Relaxed structures: SrCaPb2Te4

The Sr and Pb atoms of SrCaPb2Te4 were arranged in different patterns on the sites that they share. All patterns used one cell of 16 atoms with 6 of these sites, and the atoms and the lattice relaxed.

SrCaPb2Te4 (P2/m), relaxed in HSE06 (VASP):
{"group": "P2/m", "cell": {"a": 8.006, "b": 4.621, "c": 8.04, "beta": 109.37}, "sites": [["Ca", "1e", 0.5, 0.5, 0], ["Pb", "1f", 0, 0.5, 0.5], ["Pb", "1g", 0.5, 0, 0.5], ["Sr", "1a", 0, 0, 0], ["Te", "2m", 0.2568, 0, 0.7524], ["Te", "2n", 0.2565, 0.5, 0.2513]]}

SrCaPb2Te4 (P2/m), relaxed in PBEsol (GPAW):
{"group": "P2/m", "cell": {"a": 7.899, "b": 4.56, "c": 7.947, "beta": 109.33}, "sites": [["Ca", "1e", 0.5, 0.5, 0], ["Pb", "1f", 0, 0.5, 0.5], ["Pb", "1g", 0.5, 0, 0.5], ["Sr", "1a", 0, 0, 0], ["Te", "2m", 0.2571, 0, 0.7522], ["Te", "2n", 0.2571, 0.5, 0.2515]]}

SrCaPb2Te4 (Cmmm), relaxed in HSE06 (VASP):
{"group": "Cmmm", "cell": {"a": 9.235, "b": 13.07, "c": 4.616}, "sites": [["Ca", "2c", 0, 0.5, 0.5], ["Pb", "4e", 0.25, 0.25, 0], ["Sr", "2d", 0, 0, 0.5], ["Te", "4g", 0.2414, 0.5, 0], ["Te", "4j", 0, 0.2545, 0.5]]}

SrCaPb2Te4 (Cmmm), relaxed in PBEsol (GPAW):
{"group": "Cmmm", "cell": {"a": 9.118, "b": 12.907, "c": 4.558}, "sites": [["Ca", "2c", 0, 0.5, 0.5], ["Pb", "4e", 0.25, 0.25, 0], ["Sr", "2d", 0, 0, 0.5], ["Te", "4g", 0.2409, 0.5, 0], ["Te", "4j", 0, 0.2548, 0.5]]}

SrCaPb2Te4 (Cmmm), relaxed in r2SCAN (VASP):
{"group": "Cmmm", "cell": {"a": 9.259, "b": 13.104, "c": 4.628}, "sites": [["Ca", "2d", 0, 0, 0.5], ["Pb", "4e", 0.25, 0.25, 0], ["Sr", "2c", 0, 0.5, 0.5], ["Te", "4g", 0.2412, 0, 0], ["Te", "4j", 0, 0.2454, 0.5]]}

SrCaPb2Te4 (Imma), Imma order with 62% unlike pairs, relaxed in PBEsol (GPAW):
{"group": "Imma", "cell": {"a": 9.124, "b": 12.916, "c": 9.148}, "sites": [["Ca", "4d", 0.25, 0.25, 0.75], ["Pb", "4b", 0, 0, 0.5], ["Pb", "4c", 0.25, 0.25, 0.25], ["Sr", "4a", 0, 0, 0], ["Te", "4e", 0, 0.25, 0.5045], ["Te", "4e", 0, 0.25, 0.9954], ["Te", "8g", 0.25, 0.0025, 0.75]]}

SrCaPb2Te4 (Imma), Imma order with 62% unlike pairs, relaxed in r2SCAN (VASP):
{"group": "Imma", "cell": {"a": 9.264, "b": 13.112, "c": 9.285}, "sites": [["Ca", "4c", 0.25, 0.25, 0.25], ["Pb", "4b", 0, 0, 0.5], ["Pb", "4d", 0.25, 0.25, 0.75], ["Sr", "4a", 0, 0, 0], ["Te", "4e", 0, 0.25, 0.0051], ["Te", "4e", 0, 0.25, 0.4949], ["Te", "8g", 0.25, 0.0027, 0.25]]}

SrCaPb2Te4 (Imma), Imma order with 46% unlike pairs, relaxed in HSE06 (VASP):
{"group": "Imma", "cell": {"a": 9.259, "b": 9.26, "c": 13.094}, "sites": [["Ca", "4d", 0.25, 0.25, 0.75], ["Pb", "4b", 0, 0, 0.5], ["Pb", "4c", 0.25, 0.25, 0.25], ["Sr", "4a", 0, 0, 0], ["Te", "8h", 0, 0.0046, 0.7478], ["Te", "8i", 0.2461, 0.25, 0.5026]]}

SrCaPb2Te4 (Imma), Imma order with 46% unlike pairs, relaxed in PBEsol (GPAW):
{"group": "Imma", "cell": {"a": 9.143, "b": 9.145, "c": 12.928}, "sites": [["Ca", "4a", 0, 0, 0], ["Pb", "4b", 0, 0, 0.5], ["Pb", "4c", 0.25, 0.25, 0.25], ["Sr", "4d", 0.25, 0.25, 0.75], ["Te", "8h", 0, 0.0042, 0.2472], ["Te", "8i", 0.2453, 0.25, 0.0024]]}

SrCaPb2Te4 (Imma), Imma order with 46% unlike pairs, relaxed in r2SCAN (VASP):
{"group": "Imma", "cell": {"a": 9.278, "b": 9.284, "c": 13.123}, "sites": [["Ca", "4c", 0.25, 0.25, 0.25], ["Pb", "4b", 0, 0, 0.5], ["Pb", "4d", 0.25, 0.25, 0.75], ["Sr", "4a", 0, 0, 0], ["Te", "8h", 0, 0.0052, 0.252], ["Te", "8i", 0.2465, 0.25, 0.497]]}
